LiRu6P4 (P-6m2)

This crystal was built from LiCo6P4 (P-6m2) by replacing Co by Ru.

Quantum ESPRESSO relaxed the cell in PBE, with GBRV 1.5 ultrasoft PBE pseudopotentials, cutoffs of 45 Ry for the orbitals and 360 Ry for the density, and Gaussian smearing of 0.1 eV. A copy was also relaxed with the machine-learned potential SevenNet-0, r2SCAN (VASP) and LDA (VASP).

Computing times, on virtual CPUs of a shared server
Method | k-points | One run
PBE (Quantum ESPRESSO) | 5×5×9 | 96 s on 6 CPUs
LDA (VASP) | 5×5×9 | not given
r2SCAN (VASP) | 5×5×9 | not given
SevenNet-0 | n/a | under 1 s on 1 CPU
One run is the wall time to compute the 11-atom cell from scratch, at fixed geometry with those k-points, plus any analysis of its bands, orbitals and charges, which differs between methods.

The density of states is a broadened average over interpolated bands, and can be 20% or more from the value at the Fermi level itself. The formation energy's elemental references include orthorhombic P.

Property | PBE | SevenNet-0 | r2SCAN | LDA
Formation energy (eV/atom) | −0.536 | −0.595 | −0.569 | −0.575
Volume per atom (Å³) | 13.64 | 13.91 | 13.48 | 13.09
Density of states within 0.4 eV of E_F (states/eV per atom) | 0.62 | n/a | 0.56 | 0.57
Highest phonon at Γ (cm⁻¹) | n/a | 340 | n/a | n/a

It has no band gap in PBE, and the states at the Fermi level are mainly Ru d.

At 0 K, local-orbital PBE in the program SIESTA finds no imaginary vibration at the zone centre, though SevenNet-0 finds almost no stiffness against one strain.

The crystal is hexagonal (P-6m2). Its primitive cell in POSCAR format:
LiRu6P4
1.0
0 -6.1178 3.5321
0 6.1178 3.5321
-3.4714 0 0
Li P Ru
1 4 6
Direct
0 0 0
0.8168 0.1832 0.5
0.3664 0.1832 0.5
0.3333 0.6667 0
0.8168 0.6336 0.5
0.1953 0.8047 0.5
0.1953 0.3906 0.5
0.5388 0.0777 0
0.9223 0.4612 0
0.5388 0.4612 0
0.6094 0.8047 0.5